Relaxed structures: FeNi5

Films of FeNi5 with (110) faces were cut to different thicknesses. Each has the bulk's composition, and bare surfaces. Indices refer to the conventional cell of the ordered crystal (Pmmm). On the cubic axes of the simpler crystal in which Fe and Ni aren't told apart, (110) is of the type {111}. The in-plane lattice was held at the bulk's, and all atoms relaxed.

The (110) surface of FeNi5 (Pmmm), 4.0 Å film, spin-polarized, relaxed in PBEsol (VASP):
12
Lattice="7.3793 0 0 0 4.2559 0 0 0 15.0054" pbc="T T F"
Ni 1.226 0.714 6.522
Ni 6.153 0.714 6.522
Fe 3.69 0.756 6.499
Ni 0 2.842 6.536
Ni 2.453 2.879 6.552
Ni 4.926 2.879 6.552
Ni 0 1.427 8.469
Ni 2.453 1.389 8.453
Ni 4.926 1.389 8.453
Fe 3.69 3.513 8.506
Ni 1.226 3.554 8.483
Ni 6.153 3.554 8.483

The (110) surface of FeNi5 (Pmmm), 6.0 Å film, spin-polarized, relaxed in PBEsol (VASP):
18
Lattice="7.3793 0 0 0 4.2559 0 0 0 17.0108" pbc="T T F"
Ni 1.226 0.713 6.529
Ni 6.153 0.713 6.529
Fe 3.69 0.753 6.492
Ni 0 2.846 6.544
Ni 2.447 2.866 6.538
Ni 4.932 2.866 6.538
Ni 0 1.427 8.505
Ni 2.468 1.427 8.505
Ni 4.912 1.427 8.505
Ni 1.231 3.555 8.505
Fe 3.69 3.555 8.505
Ni 6.148 3.555 8.505
Ni 0 0.009 10.467
Ni 1.226 2.142 10.481
Fe 3.69 2.102 10.519
Ni 6.153 2.142 10.481
Ni 2.447 4.245 10.473
Ni 4.932 4.245 10.473

The (110) surface of FeNi5 (Pmmm), 8.0 Å film, spin-polarized, relaxed in PBEsol (VASP):
24
Lattice="7.3793 0 0 0 4.2559 0 0 0 19.0162" pbc="T T F"
Ni 1.223 0.713 6.533
Ni 6.156 0.713 6.533
Fe 3.69 0.754 6.479
Ni 0 2.842 6.545
Ni 2.445 2.867 6.54
Ni 4.934 2.867 6.54
Ni 0 1.427 8.517
Ni 2.461 1.414 8.495
Ni 4.919 1.414 8.495
Ni 1.23 3.553 8.511
Fe 3.69 3.552 8.491
Ni 6.149 3.553 8.511
Ni 0 0.013 10.499
Ni 2.461 0.026 10.521
Ni 4.919 0.026 10.521
Ni 1.23 2.143 10.505
Fe 3.69 2.144 10.526
Ni 6.149 2.143 10.505
Ni 1.223 0.727 12.484
Fe 3.69 0.686 12.537
Ni 6.156 0.727 12.484
Ni 2.445 2.829 12.476
Ni 4.934 2.829 12.476
Ni 0 2.854 12.471
